Crystal record: V2W2BC3 (Cm)

This crystal was derived from VB (Cmcm) by making a 1 + 1 superlattice of V and Ti (001) planes, then replacing Ti by W, then replacing 75% of the B by C in an ordered pattern.

How was it computed?
Structure relaxed by r2SCAN in the program VASP. Also run on that structure: RPA@r2SCAN (VASP). Relaxed separately: PBEsol (Quantum ESPRESSO).

Computing times, on virtual CPUs of a shared Intel Xeon server
Method | k-points | One run
r2SCAN (VASP) | 9×9×10 | not given
r2SCAN (GPAW) | 9×9×10 | 3.4 min on 8 CPUs
PBEsol (Quantum ESPRESSO) | 9×9×10 | not given
rMS-RPBEl (VASP) | 9×9×10 | not given
SCAN (VASP) | 9×9×10 | not given
RPA@r2SCAN (VASP) | n/a | not given
One run is the wall time to compute the 8-atom cell from scratch, at fixed geometry with those k-points, plus any analysis of its bands, orbitals and charges, which differs between methods. The RPA's time for a cell covers about twenty starts of its program, on the primitive cell and several k-meshes, which count as one run.

The formation energy's elemental references include diamond-cubic C. The RPA's numerical error is about 5 meV per atom in a crystal with a clear gap and 15 in one without, or at times three times that, so it doesn't resolve smaller differences. The density of states is a broadened average over interpolated bands, and can be 20% or more from the value at the Fermi level itself. The k-mesh alone changes the proportions of a cell here by 38.8%, so axial ratios and single lattice constants are uncertain by about that much.

Where are the atoms?
{"space_group": "Cm (No. 8)", "abc_angstrom": [6.083, 6.413, 4.213], "angles": [90, 111.56, 90], "sites": [["C", "2a", 0.584, 0, 0.8009], ["B", "2a", 0.0888, 0, 0.8766], ["C", "4b", 0.1674, 0.2079, 0.1793], ["W", "2a", 0.4754, 0, 0.2637], ["W", "2a", 0.9068, 0, 0.2639], ["V", "4b", 0.3051, 0.2357, 0.7181]]}

What does the calculation predict?
Formation energy (eV/atom): r2SCAN gives 0.052, PBEsol gives −0.003, RPA@r2SCAN gives 0.061
Volume per atom (Å³): r2SCAN gives 9.55, PBEsol gives 9.36
Density of states within 0.4 eV of E_F (states/eV per atom): r2SCAN gives 0.47, PBEsol gives 0.50

It has no band gap in r2SCAN, and the states at the Fermi level are mainly V d and W d.

What is known of its stability?
At 0 K, the machine-learned potential PET-OMAD-S finds no imaginary vibration in a supercell of 64 atoms. In r2SCAN it is unstable against its elements.